Relaxed structures: Rh2PtCu3

Shear strain was applied to Rh2PtCu3 between [100] and [010]. The strain is the decrease of the right angle between them, in hundredths of a radian. Indices refer to the conventional cell of the ordered crystal (Amm2). Only the atoms relaxed in the strained cells.

Rh2PtCu3 (Amm2), relaxed in PBEsol (our DFT code):
{"group": "Amm2", "cell": {"a": 3.791, "b": 3.742, "c": 10.838}, "sites": [["Cu", "2a", 0, 0, 0.3392], ["Cu", "2a", 0, 0, 0.9973], ["Cu", "2b", 0.5, 0, 0.4971], ["Pt", "2a", 0, 0, 0.6663], ["Rh", "2b", 0.5, 0, 0.1634], ["Rh", "2b", 0.5, 0, 0.8366]]}

Rh2PtCu3 (Amm2), relaxed in SOGGA11 (VASP):
{"group": "Amm2", "cell": {"a": 3.842, "b": 3.794, "c": 11.218}, "sites": [["Cu", "2a", 0, 0, 0.3371], ["Cu", "2a", 0, 0, 0.9988], ["Cu", "2b", 0.5, 0, 0.4982], ["Pt", "2a", 0, 0, 0.667], ["Rh", "2b", 0.5, 0, 0.1657], ["Rh", "2b", 0.5, 0, 0.8331]]}

Rh2PtCu3 (Amm2), relaxed in optB88-vdW (VASP):
{"group": "Amm2", "cell": {"a": 3.855, "b": 3.794, "c": 11.012}, "sites": [["Cu", "2a", 0, 0, 0.3395], ["Cu", "2a", 0, 0, 0.9971], ["Cu", "2b", 0.5, 0, 0.4969], ["Pt", "2a", 0, 0, 0.6667], ["Rh", "2b", 0.5, 0, 0.1633], ["Rh", "2b", 0.5, 0, 0.8365]]}

Rh2PtCu3 (Amm2), relaxed in r2SCAN+SOC (our DFT code):
{"group": "Amm2", "cell": {"a": 3.805, "b": 3.763, "c": 10.894}, "sites": [["Cu", "2a", 0, 0, 0.3394], ["Cu", "2a", 0, 0, 0.9973], ["Cu", "2b", 0.5, 0, 0.4969], ["Pt", "2a", 0, 0, 0.6663], ["Rh", "2b", 0.5, 0, 0.1631], ["Rh", "2b", 0.5, 0, 0.8369]]}

Rh2PtCu3 (Amm2), relaxed in HSE06 (our DFT code):
{"group": "Amm2", "cell": {"a": 3.839, "b": 3.74, "c": 10.966}, "sites": [["Cu", "2a", 0, 0, 0.3398], ["Cu", "2a", 0, 0, 0.9973], ["Cu", "2b", 0.5, 0, 0.4973], ["Pt", "2a", 0, 0, 0.6671], ["Rh", "2b", 0.5, 0, 0.1647], ["Rh", "2b", 0.5, 0, 0.8338]]}

Rh2PtCu3 (Amm2), +2.25% shear strain between [100] and [010], relaxed in r2SCAN (our DFT code):
{"group": "C2", "cell": {"a": 3.761, "b": 10.867, "c": 3.819, "beta": 91.29}, "sites": [["Cu", "2a", 0, 0.0029, 0], ["Cu", "2a", 0, 0.6604, 0], ["Cu", "2b", 0, 0.503, 0.5], ["Pt", "2a", 0, 0.3337, 0], ["Rh", "2b", 0, 0.1631, 0.5], ["Rh", "2b", 0, 0.8369, 0.5]]}

Rh2PtCu3 (Amm2), +2.25% shear strain between [100] and [010], relaxed in PBEsol (our DFT code):
{"group": "C2", "cell": {"a": 3.742, "b": 10.838, "c": 3.791, "beta": 91.29}, "sites": [["Cu", "2a", 0, 0.0027, 0], ["Cu", "2a", 0, 0.6608, 0], ["Cu", "2b", 0, 0.5029, 0.5], ["Pt", "2a", 0, 0.3337, 0], ["Rh", "2b", 0, 0.1634, 0.5], ["Rh", "2b", 0, 0.8366, 0.5]]}

Rh2PtCu3 (Amm2), +2.25% shear strain between [100] and [010], relaxed in SOGGA11 (VASP):
{"group": "C2", "cell": {"a": 3.794, "b": 11.218, "c": 3.842, "beta": 91.29}, "sites": [["Cu", "2a", 0, 0.0012, 0], ["Cu", "2a", 0, 0.6629, 0], ["Cu", "2b", 0, 0.5018, 0.5], ["Pt", "2a", 0, 0.333, 0], ["Rh", "2b", 0, 0.1669, 0.5], ["Rh", "2b", 0, 0.8343, 0.5]]}

Rh2PtCu3 (Amm2), +2.25% shear strain between [100] and [010], relaxed in r2SCAN+SOC (our DFT code):
{"group": "C2", "cell": {"a": 3.763, "b": 10.894, "c": 3.805, "beta": 91.29}, "sites": [["Cu", "2a", 0, 0.0027, 0], ["Cu", "2a", 0, 0.6606, 0], ["Cu", "2b", 0, 0.5031, 0.5], ["Pt", "2a", 0, 0.3337, 0], ["Rh", "2b", 0, 0.1631, 0.5], ["Rh", "2b", 0, 0.8369, 0.5]]}

Rh2PtCu3 (Amm2), +2.25% shear strain between [100] and [010], relaxed in HSE06 (our DFT code):
{"group": "C2", "cell": {"a": 3.739, "b": 10.974, "c": 3.839, "beta": 91.29}, "sites": [["Cu", "2a", 0, 0.0027, 0], ["Cu", "2a", 0, 0.6602, 0], ["Cu", "2b", 0, 0.5027, 0.5], ["Pt", "2a", 0, 0.3328, 0], ["Rh", "2b", 0, 0.1663, 0.5], ["Rh", "2b", 0, 0.8353, 0.5]]}

Rh2PtCu3 (Amm2), +4.5% shear strain between [100] and [010], relaxed in r2SCAN (our DFT code):
{"group": "C2", "cell": {"a": 3.761, "b": 10.867, "c": 3.819, "beta": 92.58}, "sites": [["Cu", "2a", 0, 0.0029, 0], ["Cu", "2a", 0, 0.6604, 0], ["Cu", "2b", 0, 0.503, 0.5], ["Pt", "2a", 0, 0.3337, 0], ["Rh", "2b", 0, 0.1631, 0.5], ["Rh", "2b", 0, 0.8369, 0.5]]}

Rh2PtCu3 (Amm2), +4.5% shear strain between [100] and [010], relaxed in PBEsol (our DFT code):
{"group": "C2", "cell": {"a": 3.743, "b": 10.838, "c": 3.792, "beta": 92.58}, "sites": [["Cu", "2a", 0, 0.0027, 0], ["Cu", "2a", 0, 0.6608, 0], ["Cu", "2b", 0, 0.5029, 0.5], ["Pt", "2a", 0, 0.3336, 0], ["Rh", "2b", 0, 0.1634, 0.5], ["Rh", "2b", 0, 0.8366, 0.5]]}

Rh2PtCu3 (Amm2), +4.5% shear strain between [100] and [010], relaxed in SOGGA11 (VASP):
{"group": "C2", "cell": {"a": 3.794, "b": 11.218, "c": 3.843, "beta": 92.58}, "sites": [["Cu", "2a", 0, 0.0012, 0], ["Cu", "2a", 0, 0.6628, 0], ["Cu", "2b", 0, 0.5018, 0.5], ["Pt", "2a", 0, 0.333, 0], ["Rh", "2b", 0, 0.1669, 0.5], ["Rh", "2b", 0, 0.8343, 0.5]]}

Rh2PtCu3 (Amm2), +4.5% shear strain between [100] and [010], relaxed in r2SCAN+SOC (our DFT code):
{"group": "C2", "cell": {"a": 3.764, "b": 10.894, "c": 3.806, "beta": 92.58}, "sites": [["Cu", "2a", 0, 0.0027, 0], ["Cu", "2a", 0, 0.6606, 0], ["Cu", "2b", 0, 0.5031, 0.5], ["Pt", "2a", 0, 0.3337, 0], ["Rh", "2b", 0, 0.1631, 0.5], ["Rh", "2b", 0, 0.8369, 0.5]]}

Rh2PtCu3 (Amm2), +4.5% shear strain between [100] and [010], relaxed in HSE06 (our DFT code):
{"group": "C2", "cell": {"a": 3.74, "b": 10.974, "c": 3.84, "beta": 92.58}, "sites": [["Cu", "2a", 0, 0.0026, 0], ["Cu", "2a", 0, 0.6602, 0], ["Cu", "2b", 0, 0.5028, 0.5], ["Pt", "2a", 0, 0.3327, 0], ["Rh", "2b", 0, 0.1664, 0.5], ["Rh", "2b", 0, 0.8353, 0.5]]}

Rh2PtCu3 (Amm2), +6.75% shear strain between [100] and [010], relaxed in r2SCAN (our DFT code):
{"group": "C2", "cell": {"a": 3.763, "b": 10.867, "c": 3.821, "beta": 93.87}, "sites": [["Cu", "2a", 0, 0.0029, 0], ["Cu", "2a", 0, 0.6603, 0], ["Cu", "2b", 0, 0.5031, 0.5], ["Pt", "2a", 0, 0.3336, 0], ["Rh", "2b", 0, 0.1632, 0.5], ["Rh", "2b", 0, 0.837, 0.5]]}

Rh2PtCu3 (Amm2), +6.75% shear strain between [100] and [010], relaxed in PBEsol (our DFT code):
{"group": "C2", "cell": {"a": 3.744, "b": 10.838, "c": 3.793, "beta": 93.87}, "sites": [["Cu", "2a", 0, 0.0027, 0], ["Cu", "2a", 0, 0.6607, 0], ["Cu", "2b", 0, 0.503, 0.5], ["Pt", "2a", 0, 0.3336, 0], ["Rh", "2b", 0, 0.1634, 0.5], ["Rh", "2b", 0, 0.8367, 0.5]]}

Rh2PtCu3 (Amm2), +6.75% shear strain between [100] and [010], relaxed in SOGGA11 (VASP):
{"group": "C2", "cell": {"a": 3.796, "b": 11.218, "c": 3.844, "beta": 93.87}, "sites": [["Cu", "2a", 0, 0.0012, 0], ["Cu", "2a", 0, 0.6628, 0], ["Cu", "2b", 0, 0.5018, 0.5], ["Pt", "2a", 0, 0.333, 0], ["Rh", "2b", 0, 0.1669, 0.5], ["Rh", "2b", 0, 0.8342, 0.5]]}

Rh2PtCu3 (Amm2), +6.75% shear strain between [100] and [010], relaxed in optB88-vdW (VASP):
{"group": "C2", "cell": {"a": 3.796, "b": 11.013, "c": 3.857, "beta": 93.87}, "sites": [["Cu", "2a", 0, 0.0029, 0], ["Cu", "2a", 0, 0.6604, 0], ["Cu", "2b", 0, 0.5031, 0.5], ["Pt", "2a", 0, 0.3332, 0], ["Rh", "2b", 0, 0.1635, 0.5], ["Rh", "2b", 0, 0.8367, 0.5]]}

Rh2PtCu3 (Amm2), +6.75% shear strain between [100] and [010], relaxed in r2SCAN+SOC (our DFT code):
{"group": "C2", "cell": {"a": 3.765, "b": 10.894, "c": 3.807, "beta": 93.87}, "sites": [["Cu", "2a", 0, 0.0027, 0], ["Cu", "2a", 0, 0.6605, 0], ["Cu", "2b", 0, 0.5032, 0.5], ["Pt", "2a", 0, 0.3336, 0], ["Rh", "2b", 0, 0.1631, 0.5], ["Rh", "2b", 0, 0.8369, 0.5]]}

Rh2PtCu3 (Amm2), +6.75% shear strain between [100] and [010], relaxed in HSE06 (our DFT code):
{"group": "C2", "cell": {"a": 3.741, "b": 10.974, "c": 3.841, "beta": 93.87}, "sites": [["Cu", "2a", 0, 0.0026, 0], ["Cu", "2a", 0, 0.6602, 0], ["Cu", "2b", 0, 0.5028, 0.5], ["Pt", "2a", 0, 0.3326, 0], ["Rh", "2b", 0, 0.1665, 0.5], ["Rh", "2b", 0, 0.8352, 0.5]]}
